Relaxed structures: CoPt6Ni5

One point defect at a time was put into CoPt6Ni5: Ni vacancy (site 2 of 3); Pt-on-Ni antisite (site 2 of 3); Ni vacancy (site 3 of 3). The perfect cell has 48 atoms. Its lattice was held, and the atoms relaxed.

CoPt6Ni5 (P4/mmm), spin-polarized, relaxed in r2SCAN:
{"group": "P4/mmm", "cell": {"a": 3.828, "c": 10.793}, "sites": [["Co", "1b", 0, 0, 0.5], ["Ni", "1d", 0.5, 0.5, 0.5], ["Ni", "2g", 0, 0, 0.1645], ["Ni", "2h", 0.5, 0.5, 0.1669], ["Pt", "2f", 0, 0.5, 0], ["Pt", "4i", 0, 0.5, 0.3322]]}

A neutral Ni vacancy (site 2 of 3) in CoPt6Ni5 (P4/mmm), 48-atom cell, spin-polarized, relaxed in r2SCAN:
{"group": "I4mm", "cell": {"a": 7.656, "c": 21.587}, "sites": [["Co", "8c", 0.2491, 0.2491, 0.4995], ["Ni", "2a", 0, 0, 0.1672], ["Ni", "2a", 0, 0, 0.4991], ["Ni", "2a", 0, 0, 0.6671], ["Ni", "2a", 0, 0, 0.8334], ["Ni", "2a", 0, 0, 0.9996], ["Ni", "4b", 0, 0.5, 0.1671], ["Ni", "4b", 0, 0.5, 0.3335], ["Ni", "4b", 0, 0.5, 0.4993], ["Ni", "8c", 0.2476, 0.2476, 0.3324], ["Ni", "8c", 0.25, 0.25, 0.668], ["Pt", "8d", 0, 0.2478, 0.2515], ["Pt", "8d", 0, 0.2487, 0.4153], ["Pt", "8d", 0, 0.2497, 0.9156], ["Pt", "8d", 0, 0.2499, 0.0842], ["Pt", "8d", 0, 0.2501, 0.7501], ["Pt", "8d", 0, 0.2503, 0.5834]]}

A neutral Ni vacancy (site 2 of 3) in CoPt6Ni5 (P4/mmm), 48-atom cell, spin-polarized, relaxed in PBEsol:
{"group": "I4mm", "cell": {"a": 7.573, "c": 21.549}, "sites": [["Co", "8c", 0.2493, 0.2493, 0.4995], ["Ni", "2a", 0, 0, 0.1674], ["Ni", "2a", 0, 0, 0.4988], ["Ni", "2a", 0, 0, 0.6664], ["Ni", "2a", 0, 0, 0.8334], ["Ni", "2a", 0, 0, 0.9999], ["Ni", "4b", 0, 0.5, 0.1669], ["Ni", "4b", 0, 0.5, 0.3335], ["Ni", "4b", 0, 0.5, 0.4996], ["Ni", "8c", 0.2489, 0.2489, 0.1679], ["Ni", "8c", 0.2496, 0.2496, 0.8326], ["Pt", "8d", 0, 0.2473, 0.2517], ["Pt", "8d", 0, 0.2481, 0.4152], ["Pt", "8d", 0, 0.25, 0.5832], ["Pt", "8d", 0, 0.2502, 0.0834], ["Pt", "8d", 0, 0.2504, 0.9166], ["Pt", "8d", 0, 0.2506, 0.7501]]}

A neutral Pt-on-Ni antisite (site 2 of 3) in CoPt6Ni5 (P4/mmm), 48-atom cell, spin-polarized, relaxed in r2SCAN:
{"group": "I4mm", "cell": {"a": 7.656, "c": 21.587}, "sites": [["Co", "8c", 0.2477, 0.2477, 0.0005], ["Ni", "2a", 0, 0, 0.0003], ["Ni", "2a", 0, 0, 0.1658], ["Ni", "2a", 0, 0, 0.501], ["Ni", "2a", 0, 0, 0.6662], ["Ni", "2a", 0, 0, 0.8333], ["Ni", "4b", 0, 0.5, 0.0007], ["Ni", "4b", 0, 0.5, 0.1658], ["Ni", "4b", 0, 0.5, 0.3335], ["Ni", "8c", 0.2484, 0.2484, 0.6671], ["Ni", "8c", 0.2499, 0.2499, 0.3324], ["Pt", "2a", 0, 0, 0.333], ["Pt", "8d", 0, 0.2493, 0.7503], ["Pt", "8d", 0, 0.2495, 0.9164], ["Pt", "8d", 0, 0.2497, 0.5839], ["Pt", "8d", 0, 0.2501, 0.084], ["Pt", "8d", 0, 0.2533, 0.4189], ["Pt", "8d", 0, 0.2537, 0.2466]]}

A neutral Pt-on-Ni antisite (site 2 of 3) in CoPt6Ni5 (P4/mmm), 48-atom cell, spin-polarized, relaxed in PBEsol:
{"group": "I4mm", "cell": {"a": 7.573, "c": 21.549}, "sites": [["Co", "8c", 0.2481, 0.2481, 0.0006], ["Ni", "2a", 0, 0, 0.0003], ["Ni", "2a", 0, 0, 0.1658], ["Ni", "2a", 0, 0, 0.5008], ["Ni", "2a", 0, 0, 0.6662], ["Ni", "2a", 0, 0, 0.8336], ["Ni", "4b", 0, 0.5, 0.0008], ["Ni", "4b", 0, 0.5, 0.1657], ["Ni", "4b", 0, 0.5, 0.3336], ["Ni", "8c", 0.2477, 0.2477, 0.6668], ["Ni", "8c", 0.2497, 0.2497, 0.3326], ["Pt", "2a", 0, 0, 0.3333], ["Pt", "8d", 0, 0.2491, 0.7501], ["Pt", "8d", 0, 0.2492, 0.9167], ["Pt", "8d", 0, 0.2498, 0.0837], ["Pt", "8d", 0, 0.2499, 0.5831], ["Pt", "8d", 0, 0.2533, 0.4193], ["Pt", "8d", 0, 0.2537, 0.2472]]}

A neutral Ni vacancy (site 3 of 3) in CoPt6Ni5 (P4/mmm), 48-atom cell, spin-polarized, relaxed in r2SCAN:
{"group": "I4/mmm", "cell": {"a": 7.656, "c": 21.587}, "sites": [["Co", "8h", 0.2464, 0.2464, 0.5], ["Ni", "2a", 0, 0, 0], ["Ni", "4c", 0, 0.5, 0], ["Ni", "4e", 0, 0, 0.1664], ["Ni", "4e", 0, 0, 0.3337], ["Ni", "8g", 0, 0.5, 0.1665], ["Ni", "16m", 0.2498, 0.2498, 0.1664], ["Pt", "16n", 0, 0.2485, 0.417], ["Pt", "16n", 0, 0.2498, 0.0831], ["Pt", "16n", 0, 0.25, 0.2506]]}

A neutral Ni vacancy (site 3 of 3) in CoPt6Ni5 (P4/mmm), 48-atom cell, spin-polarized, relaxed in PBEsol:
{"group": "I4/mmm", "cell": {"a": 7.573, "c": 21.549}, "sites": [["Co", "8h", 0.2477, 0.2477, 0], ["Ni", "2a", 0, 0, 0], ["Ni", "4c", 0, 0.5, 0], ["Ni", "4e", 0, 0, 0.1666], ["Ni", "4e", 0, 0, 0.3347], ["Ni", "8g", 0, 0.5, 0.1662], ["Ni", "16m", 0.2482, 0.2482, 0.3331], ["Pt", "16n", 0, 0.2472, 0.4188], ["Pt", "16n", 0, 0.2501, 0.2499], ["Pt", "16n", 0, 0.2506, 0.0837]]}
